Relaxed structures: SrPd4Si2

Films of SrPd4Si2 with (001) faces were cut to different thicknesses. Each has the bulk's composition, and bare surfaces. Indices refer to the conventional cell of the ordered crystal (P42/mnm). The in-plane lattice was held at the bulk's, and all atoms relaxed.

The (001) surface of SrPd4Si2 (P42/mnm), 3.8 Å film, relaxed in r2SCAN:
14
Lattice="7.9539 0 0 0 7.9539 0 0 0 14.8784" pbc="T T F"
Sr 0 0 6.068
Si 2.344 2.344 6.611
Si 5.61 5.61 6.611
Pd 4.493 1.533 6.737
Pd 6.421 3.461 6.737
Pd 1.533 4.493 6.737
Pd 3.461 6.421 6.737
Pd 2.444 0.516 8.141
Pd 0.516 2.444 8.141
Pd 7.438 5.51 8.141
Pd 5.51 7.438 8.141
Si 6.321 1.633 8.267
Si 1.633 6.321 8.267
Sr 3.977 3.977 8.811

The (001) surface of SrPd4Si2 (P42/mnm), 3.8 Å film, relaxed in PBEsol:
14
Lattice="7.8542 0 0 0 7.8542 0 0 0 14.8784" pbc="T T F"
Sr 0 0 6.115
Si 2.325 2.325 6.571
Si 5.529 5.529 6.571
Pd 4.461 1.494 6.721
Pd 6.361 3.393 6.721
Pd 1.494 4.461 6.721
Pd 3.393 6.361 6.721
Pd 2.433 0.534 8.158
Pd 0.534 2.433 8.158
Pd 7.32 5.421 8.158
Pd 5.421 7.32 8.158
Si 6.252 1.602 8.307
Si 1.602 6.252 8.307
Sr 3.927 3.927 8.764

The (001) surface of SrPd4Si2 (P42/mnm), 5.6 Å film, relaxed in r2SCAN:
21
Lattice="7.9539 0 0 0 7.9539 0 0 0 16.7568" pbc="T T F"
Sr 0 0 6.179
Si 2.193 2.193 6.586
Si 5.761 5.761 6.586
Pd 4.491 1.448 6.681
Pd 6.506 3.462 6.681
Pd 1.448 4.491 6.681
Pd 3.462 6.506 6.681
Pd 2.498 0.549 8.378
Si 6.185 1.769 8.378
Pd 0.549 2.498 8.378
Sr 3.977 3.977 8.378
Pd 7.405 5.456 8.378
Si 1.769 6.185 8.378
Pd 5.456 7.405 8.378
Pd 4.491 1.448 10.076
Pd 6.506 3.462 10.076
Pd 1.448 4.491 10.076
Pd 3.462 6.506 10.076
Si 2.193 2.193 10.171
Si 5.761 5.761 10.171
Sr 0 0 10.578

The (001) surface of SrPd4Si2 (P42/mnm), 5.6 Å film, relaxed in PBEsol:
21
Lattice="7.8542 0 0 0 7.8542 0 0 0 16.7568" pbc="T T F"
Sr 0 0 6.196
Si 2.174 2.174 6.57
Si 5.68 5.68 6.57
Pd 4.453 1.414 6.668
Pd 6.44 3.401 6.668
Pd 1.414 4.453 6.668
Pd 3.401 6.44 6.668
Pd 2.487 0.557 8.378
Si 6.119 1.735 8.378
Pd 0.557 2.487 8.378
Sr 3.927 3.927 8.378
Pd 7.297 5.367 8.378
Si 1.735 6.119 8.378
Pd 5.367 7.297 8.378
Pd 4.453 1.414 10.089
Pd 6.44 3.401 10.089
Pd 1.414 4.453 10.089
Pd 3.401 6.44 10.089
Si 2.174 2.174 10.187
Si 5.68 5.68 10.187
Sr 0 0 10.561

The (001) surface of SrPd4Si2 (P42/mnm), 7.5 Å film, relaxed in r2SCAN:
28
Lattice="7.9539 0 0 0 7.9539 0 0 0 18.6352" pbc="T T F"
Sr 0 0 6.18
Si 2.206 2.206 6.616
Si 5.748 5.748 6.616
Pd 4.484 1.43 6.663
Pd 6.524 3.47 6.663
Pd 1.43 4.484 6.663
Pd 3.47 6.524 6.663
Si 6.162 1.792 8.328
Si 1.792 6.162 8.328
Pd 2.541 0.58 8.414
Pd 0.58 2.541 8.414
Sr 3.977 3.977 8.403
Pd 7.374 5.413 8.414
Pd 5.413 7.374 8.414
Sr 0 0 10.232
Pd 4.557 1.436 10.221
Pd 6.518 3.397 10.221
Pd 1.436 4.557 10.221
Pd 3.397 6.518 10.221
Si 2.185 2.185 10.307
Si 5.769 5.769 10.307
Pd 2.547 0.507 11.973
Si 6.183 1.771 12.019
Pd 0.507 2.547 11.973
Pd 7.447 5.406 11.973
Si 1.771 6.183 12.019
Pd 5.406 7.447 11.973
Sr 3.977 3.977 12.456

The (001) surface of SrPd4Si2 (P42/mnm), 7.5 Å film, relaxed in PBEsol:
28
Lattice="7.8542 0 0 0 7.8542 0 0 0 18.6352" pbc="T T F"
Sr 0 0 6.201
Pd 4.449 1.397 6.644
Si 2.194 2.194 6.594
Pd 6.458 3.405 6.644
Pd 1.397 4.449 6.644
Si 5.661 5.661 6.594
Pd 3.405 6.458 6.644
Si 6.089 1.765 8.339
Si 1.765 6.089 8.339
Pd 2.529 0.583 8.409
Pd 0.583 2.529 8.409
Sr 3.927 3.927 8.402
Pd 7.271 5.326 8.409
Pd 5.326 7.271 8.409
Sr 0 0 10.233
Pd 4.51 1.398 10.226
Pd 6.456 3.344 10.226
Pd 1.398 4.51 10.226
Pd 3.344 6.456 10.226
Si 2.162 2.162 10.296
Si 5.693 5.693 10.296
Pd 2.531 0.522 11.991
Si 6.121 1.734 12.042
Pd 0.522 2.531 11.991
Pd 7.332 5.324 11.991
Si 1.734 6.121 12.042
Pd 5.324 7.332 11.991
Sr 3.927 3.927 12.435

The (001) surface of SrPd4Si2 (P42/mnm), 9.4 Å film, relaxed in r2SCAN:
35
Lattice="7.9539 0 0 0 7.9539 0 0 0 20.5136" pbc="T T F"
Sr 0 0 6.202
Pd 4.494 1.445 6.649
Si 2.213 2.213 6.591
Pd 6.509 3.46 6.649
Pd 1.445 4.494 6.649
Si 5.741 5.741 6.591
Pd 3.46 6.509 6.649
Si 6.169 1.785 8.34
Si 1.785 6.169 8.34
Pd 2.556 0.583 8.398
Pd 0.583 2.556 8.398
Sr 3.977 3.977 8.392
Pd 7.371 5.398 8.398
Pd 5.398 7.371 8.398
Sr 0 0 10.257
Pd 4.587 1.391 10.257
Si 2.152 2.152 10.257
Pd 6.562 3.367 10.257
Pd 1.391 4.587 10.257
Si 5.802 5.802 10.257
Pd 3.367 6.562 10.257
Pd 2.556 0.583 12.115
Pd 0.583 2.556 12.115
Sr 3.977 3.977 12.122
Pd 7.371 5.398 12.115
Pd 5.398 7.371 12.115
Si 6.169 1.785 12.174
Si 1.785 6.169 12.174
Pd 4.494 1.445 13.865
Si 2.213 2.213 13.922
Pd 6.509 3.46 13.865
Pd 1.445 4.494 13.865
Si 5.741 5.741 13.922
Pd 3.46 6.509 13.865
Sr 0 0 14.312

The (001) surface of SrPd4Si2 (P42/mnm), 9.4 Å film, relaxed in PBEsol:
35
Lattice="7.8542 0 0 0 7.8542 0 0 0 20.5136" pbc="T T F"
Sr 0 0 6.225
Pd 4.458 1.409 6.63
Si 2.2 2.2 6.577
Pd 6.445 3.397 6.63
Pd 1.409 4.458 6.63
Si 5.654 5.654 6.577
Pd 3.397 6.445 6.63
Si 6.096 1.758 8.345
Si 1.758 6.096 8.345
Pd 2.544 0.587 8.397
Pd 0.587 2.544 8.397
Sr 3.927 3.927 8.395
Pd 7.267 5.31 8.397
Pd 5.31 7.267 8.397
Sr 0 0 10.257
Pd 4.537 1.359 10.257
Si 2.129 2.129 10.257
Pd 6.496 3.317 10.257
Pd 1.359 4.537 10.257
Si 5.725 5.725 10.257
Pd 3.317 6.496 10.257
Pd 2.544 0.587 12.117
Pd 0.587 2.544 12.117
Sr 3.927 3.927 12.119
Pd 7.267 5.31 12.117
Pd 5.31 7.267 12.117
Si 6.096 1.758 12.169
Si 1.758 6.096 12.169
Pd 4.458 1.409 13.883
Si 2.2 2.2 13.937
Pd 6.445 3.397 13.883
Pd 1.409 4.458 13.883
Si 5.654 5.654 13.937
Pd 3.397 6.445 13.883
Sr 0 0 14.288
